Ba2CaZr3O9 (Cmmm)

This crystal was modelled from Ba2CaTi3O9 (Cmmm; itself made from BaTiO3 by substitution) by replacing Ti by Zr.

Method
Structure relaxed by PBEsol in a DFT program. Also run on that structure: the hybrid HSE06 and r2SCAN. Relaxed separately: the machine-learned potential MACE-MPA-0.

Computing times, on virtual CPUs of a shared Intel Xeon (Granite Rapids) server
Method | k-points | One run
PBEsol | 6×6×8 | 84 s on 1 CPU
r2SCAN | 6×6×8 | 1.9 min on 1 CPU
HSE06 | 3×3×4 | 3.2 min on 2 CPUs
MACE-MPA-0 | n/a | under 1 s on 1 CPU
One run is the wall time to compute the 15-atom cell from scratch, at fixed geometry with those k-points, plus any analysis of its bands, orbitals and charges, which differs between methods.

A machine-learned potential finds that this structure, once disturbed, distorts and gains at least 17 meV per atom.

Structure
Orthorhombic, Cmmm (No. 65), with a = 5.883 Å, b = 17.583 Å, c = 4.153 Å
O 4e (1/4, 1/4, 0), 4j (0, 0.3398, 1/2), 8p (0.253, 0.0818, 0), 2d (0, 0, 1/2)
Ca 2c (0, 1/2, 1/2)
Zr 4i (0, 0.3350, 0), 2a (0, 0, 0)
Ba 4j (0, 0.1652, 1/2)

Zr has 6 O at 2.06 to 2.10 Å.

Properties
Property | Method and value
Band gap (eV) | PBEsol gives 3.19, HSE06 gives 4.77, r2SCAN gives 3.81
Formation energy (eV/atom) | PBEsol gives −3.315, MACE-MPA-0 gives −3.326
Volume per atom (Å³) | PBEsol gives 14.32, MACE-MPA-0 gives 15.07
Harmonic-mean electron mass (m_e) | PBEsol gives 0.496, r2SCAN gives 0.519

In PBEsol the gap is indirect.

Stability
At 0 K, MACE-MPA-0 finds it unstable, with imaginary vibration at the zone centre (down to 138i cm⁻¹).